Relaxed structures: Mg2SnSiN4

Biaxial strain was applied to Mg2SnSiN4 in the (001) plane. Positive strain is tensile. The atoms and the rest of the lattice relaxed, so that the only stress is the imposed one.

Mg2SnSiN4 (I-4), +1.5% biaxial strain in the (001) plane, relaxed in PBEsol (Quantum ESPRESSO):
{"group": "I-4", "cell": {"a": 4.782, "c": 8.604}, "sites": [["Mg", "2a", 0, 0, 0], ["Mg", "2d", 0, 0.5, 0.75], ["N", "8g", 0.2172, 0.2797, 0.3624], ["Si", "2c", 0, 0.5, 0.25], ["Sn", "2b", 0, 0, 0.5]]}

Mg2SnSiN4 (I-4), +4.5% biaxial strain in the (001) plane, relaxed in PBEsol (Quantum ESPRESSO):
{"group": "I-4", "cell": {"a": 4.923, "c": 8.185}, "sites": [["Mg", "2a", 0, 0, 0], ["Mg", "2d", 0, 0.5, 0.75], ["N", "8g", 0.215, 0.2797, 0.3623], ["Si", "2c", 0, 0.5, 0.25], ["Sn", "2b", 0, 0, 0.5]]}

Mg2SnSiN4 (I-4), +4.5% biaxial strain in the (001) plane, other dimensions held, relaxed in PBEsol (Quantum ESPRESSO):
{"group": "I-4", "cell": {"a": 4.923, "c": 8.796}, "sites": [["Mg", "2a", 0, 0, 0], ["Mg", "2d", 0, 0.5, 0.75], ["N", "8g", 0.2111, 0.2801, 0.3627], ["Si", "2c", 0, 0.5, 0.25], ["Sn", "2b", 0, 0, 0.5]]}
